Relaxed structures: MgHgI2

Films of MgHgI2 with (11-20) faces were cut to different thicknesses. Each has the bulk's composition, and bare surfaces. Indices refer to the conventional cell of the ordered crystal (R-3m). The in-plane lattice was held at the bulk's, and all atoms relaxed.

MgHgI2 (R-3m), relaxed in r2SCAN:
{"group": "R-3m", "cell": {"a": 4.145, "c": 34.543}, "sites": [["Hg", "3b", 0, 0, 0.5], ["I", "6c", 0, 0, 0.382], ["Mg", "3a", 0, 0, 0]]}

MgHgI2 (R-3m), relaxed in PBEsol:
{"group": "R-3m", "cell": {"a": 4.087, "c": 33.8}, "sites": [["Hg", "3b", 0, 0, 0.5], ["I", "6c", 0, 0, 0.3832], ["Mg", "3a", 0, 0, 0]]}

MgHgI2 (R-3m), relaxed in HSE06:
{"group": "R-3m", "cell": {"a": 4.161, "c": 36.874}, "sites": [["Hg", "3b", 0, 0, 0.5], ["I", "6c", 0, 0, 0.3784], ["Mg", "3a", 0, 0, 0]]}

The (11-20) surface of MgHgI2 (R-3m), 6.1 Å film, relaxed in r2SCAN:
12
Lattice="11.7628 0.0186 0 -1.472 7.0274 0 0 0 17.0873" pbc="T T F"
I 10.035 1.096 6.314
I 0.256 5.95 6.314
Hg 5.881 0.009 6.945
Mg -0.736 3.514 6.858
Mg 0 0 8.544
I 1.369 2.573 8.544
Hg 5.145 3.523 8.544
I 8.922 4.473 8.544
Hg 5.881 0.009 10.143
Mg -0.736 3.514 10.229
I 10.035 1.096 10.773
I 0.256 5.95 10.773

The (11-20) surface of MgHgI2 (R-3m), 6.1 Å film, relaxed in PBEsol:
12
Lattice="11.5109 0.0001 0 -1.4514 6.929 0 0 0 17.0873" pbc="T T F"
I 9.791 1.034 6.343
I 0.269 5.895 6.343
Mg -0.726 3.465 6.874
Hg 5.755 0 6.992
Mg 0 0 8.544
I 1.383 2.55 8.544
Hg 5.03 3.465 8.544
I 8.676 4.379 8.544
Hg 5.755 0 10.096
Mg -0.726 3.465 10.213
I 9.791 1.034 10.745
I 0.269 5.895 10.745

The (11-20) surface of MgHgI2 (R-3m), 6.1 Å film, relaxed in HSE06:
12
Lattice="12.5132 0.1663 0 -1.4777 7.0547 0 0 0 17.0873" pbc="T T F"
I 10.807 1.255 6.32
I 0.229 5.966 6.32
Hg 6.257 0.083 6.811
Mg -0.739 3.527 6.867
Mg 0 0 8.544
I 1.365 2.585 8.544
Hg 5.518 3.61 8.544
I 9.67 4.636 8.544
Mg -0.739 3.527 10.221
Hg 6.257 0.083 10.277
I 10.807 1.255 10.767
I 0.229 5.966 10.767

The (11-20) surface of MgHgI2 (R-3m), 8.2 Å film, relaxed in r2SCAN:
16
Lattice="11.7628 0.0186 0 -1.472 7.0274 0 0 0 19.131" pbc="T T F"
I 9.903 1.465 5.528
I 0.388 5.581 5.528
Mg 0 0 6.94
Mg -0.736 3.514 6.946
Hg 5.145 3.523 7.406
I 1.263 2.096 8.238
I 9.028 4.95 8.238
Hg 5.881 0.009 8.418
Hg 5.145 3.523 10.713
I 9.764 1.437 10.893
I 0.527 5.609 10.893
Hg 5.881 0.009 11.725
Mg 0 0 12.185
Mg -0.736 3.514 12.191
I 1.124 2.067 13.603
I 9.167 4.979 13.603

The (11-20) surface of MgHgI2 (R-3m), 8.2 Å film, relaxed in PBEsol:
16
Lattice="11.5109 0.0001 0 -1.4514 6.929 0 0 0 19.131" pbc="T T F"
I 9.664 1.429 5.899
I 0.396 5.5 5.899
Mg 0 0 7.321
Mg -0.726 3.465 7.344
Hg 5.03 3.465 7.664
Hg 5.755 0 8.265
I 1.367 2.086 8.522
I 8.693 4.844 8.522
I 9.419 1.379 10.609
I 0.641 5.55 10.609
Hg 5.03 3.465 10.866
Hg 5.755 0 11.467
Mg 0 0 11.787
Mg -0.726 3.465 11.81
I 1.121 2.035 13.232
I 8.938 4.894 13.232

The (11-20) surface of MgHgI2 (R-3m), 10.2 Å film, relaxed in r2SCAN:
20
Lattice="11.7628 0.0186 0 -1.472 7.0274 0 0 0 21.1746" pbc="T T F"
I 10.032 1.109 6.201
I 0.259 5.937 6.201
Mg -0.736 3.514 6.88
Hg 5.881 0.009 7.391
Mg 0 0 8.294
I 1.295 2.607 8.556
I 8.996 4.439 8.556
Hg 5.145 3.523 8.913
Hg 5.881 0.009 10.587
I 9.932 0.915 10.587
Mg -0.736 3.514 10.587
I 0.359 6.131 10.587
Hg 5.145 3.523 12.262
I 1.295 2.607 12.618
I 8.996 4.439 12.618
Mg 0 0 12.881
Hg 5.881 0.009 13.783
Mg -0.736 3.514 14.295
I 10.032 1.109 14.973
I 0.259 5.937 14.973

The (11-20) surface of MgHgI2 (R-3m), 10.2 Å film, relaxed in PBEsol:
20
Lattice="11.5109 0.0001 0 -1.4514 6.929 0 0 0 21.1746" pbc="T T F"
I 9.782 1.048 6.265
I 0.278 5.881 6.265
Mg -0.726 3.465 6.922
Hg 5.755 0 7.497
Mg 0 0 8.346
I 1.306 2.584 8.594
I 8.753 4.345 8.594
Hg 5.03 3.465 8.968
Hg 5.755 0 10.587
I 9.688 0.864 10.587
Mg -0.726 3.465 10.587
I 0.371 6.065 10.587
Hg 5.03 3.465 12.207
I 1.306 2.584 12.58
I 8.753 4.345 12.58
Mg 0 0 12.829
Hg 5.755 0 13.677
Mg -0.726 3.465 14.253
I 9.782 1.048 14.909
I 0.278 5.881 14.909

The (11-20) surface of MgHgI2 (R-3m), 10.2 Å film, relaxed in HSE06:
20
Lattice="12.5132 0.1663 0 -1.4777 7.0547 0 0 0 21.1746" pbc="T T F"
I 10.803 1.269 6.213
I 0.233 5.952 6.213
Mg -0.739 3.527 6.898
Hg 6.257 0.083 7.143
Mg 0 0 8.308
I 1.287 2.616 8.567
I 9.749 4.605 8.567
Hg 5.518 3.61 8.745
Hg 6.257 0.083 10.587
I 10.704 1.07 10.587
Mg -0.739 3.527 10.587
I 0.331 6.151 10.587
Hg 5.518 3.61 12.43
I 1.287 2.616 12.608
I 9.749 4.605 12.608
Mg 0 0 12.867
Hg 6.257 0.083 14.032
Mg -0.739 3.527 14.276
I 10.803 1.269 14.961
I 0.233 5.952 14.961

The (11-20) surface of MgHgI2 (R-3m), 12.3 Å film, relaxed in r2SCAN:
24
Lattice="11.7628 0.0186 0 -1.472 7.0274 0 0 0 23.2183" pbc="T T F"
I 10.045 1.132 6.143
I 0.246 5.914 6.143
Mg -0.736 3.514 6.912
Hg 5.881 0.009 7.955
Mg 0 0 8.202
I 1.286 2.605 8.588
I 9.004 4.441 8.588
Hg 5.145 3.523 8.726
I 9.889 0.899 10.472
I 0.402 6.147 10.472
Mg -0.736 3.514 10.696
Hg 5.881 0.009 11.216
Hg 5.145 3.523 12.003
Mg 0 0 12.522
I 1.138 2.633 12.746
I 9.153 4.413 12.746
Hg 5.881 0.009 14.492
I 9.74 0.927 14.63
I 0.55 6.119 14.63
Mg -0.736 3.514 15.017
Hg 5.145 3.523 15.264
Mg 0 0 16.307
I 0.982 2.401 17.076
I 9.309 4.645 17.076

The (11-20) surface of MgHgI2 (R-3m), 12.3 Å film, relaxed in PBEsol:
24
Lattice="11.5109 0.0001 0 -1.4514 6.929 0 0 0 23.2183" pbc="T T F"
I 9.798 1.072 6.218
I 0.261 5.857 6.218
Mg -0.726 3.465 6.97
Hg 5.755 0 8.103
Mg 0 0 8.274
I 1.298 2.585 8.648
I 8.762 4.345 8.648
Hg 5.03 3.465 8.801
I 9.642 0.85 10.483
I 0.417 6.079 10.483
Mg -0.726 3.465 10.694
Hg 5.755 0 11.253
Hg 5.03 3.465 11.965
Mg 0 0 12.524
I 1.143 2.614 12.736
I 8.917 4.315 12.736
Hg 5.755 0 14.417
I 9.487 0.88 14.57
I 0.572 6.049 14.57
Mg -0.726 3.465 14.944
Hg 5.03 3.465 15.115
Mg 0 0 16.248
I 0.987 2.393 17
I 9.073 4.536 17
